Sc4CrCuC4 (Cm)

Sc4CrCuC4 was derived from Sc2MnC2 (C2/m) by replacing Mn by Cu, then replacing 50% of the Cu by Cr in an ordered pattern.

VASP relaxed the cell in r2SCAN, with PBE PAW potentials (C, Sc_sv, Cr, Cu), a 520 eV cutoff, Gaussian smearing of 0.1 eV. A copy was also relaxed with PBEsol (VASP) and the machine-learned potential MACE-MPA-0.

Computing times, on virtual CPUs of a shared Intel Xeon server
Method | k-points | One run
r2SCAN (VASP) | 8×8×6 | not given
r2SCAN (GPAW) | 8×8×6 | 6.7 min on 8 CPUs
PBEsol (VASP) | 8×8×6 | not given
MACE-MPA-0 | n/a | under 1 s on 1 CPU
One run is the wall time to compute the 10-atom cell from scratch, at fixed geometry with those k-points, plus any analysis of its bands, orbitals and charges, which differs between methods.

The properties listed below are for a state with no moment on Cr. The formation energy's elemental references include diamond-cubic C. The density of states is a broadened average over interpolated bands, and can be 20% or more from the value at the Fermi level itself. A review of the runs doubts the density of states, as the average over energy may be far from the value at the Fermi level itself, and can even change the other way.

data_Sc4CrCuC4
_symmetry_space_group_name_H-M 'Cm'
_symmetry_Int_Tables_number 8
_cell_length_a 10.394
_cell_length_b 4.663
_cell_length_c 6.461
_cell_angle_alpha 90
_cell_angle_beta 119.2
_cell_angle_gamma 90
loop_
_atom_site_label
_atom_site_fract_x
_atom_site_fract_y
_atom_site_fract_z
C1 0.1876 0 0.1153
C2 0.8299 0 0.9155
C3 0.4643 0 0.7059
C4 0.5146 0 0.2798
Sc1 0.0279 0 0.2602
Sc2 0.9582 0 0.7319
Sc3 0.3223 0 0.9003
Sc4 0.6756 0 0.0858
Cr1 0.3771 0 0.3784
Cu1 0.6424 0 0.627

At 0 K, MACE-MPA-0 finds no imaginary vibration in a supercell of 80 atoms. Its r2SCAN energy of mixing from Sc2CuC2 and Sc2CrC2 in the C2/m structure is −71 meV/atom.

Property | r2SCAN | PBEsol | MACE-MPA-0
Formation energy (eV/atom) | −0.440 | −0.352 | −0.368
Volume per atom (Å³) | 13.67 | 13.25 | 13.45
Bulk modulus (GPa) | n/a | n/a | 120
Density of states within 0.4 eV of E_F (states/eV per atom) | 0.40 | 0.43 | n/a

It has no band gap in r2SCAN, and the states at the Fermi level are mainly Sc d and Cr d.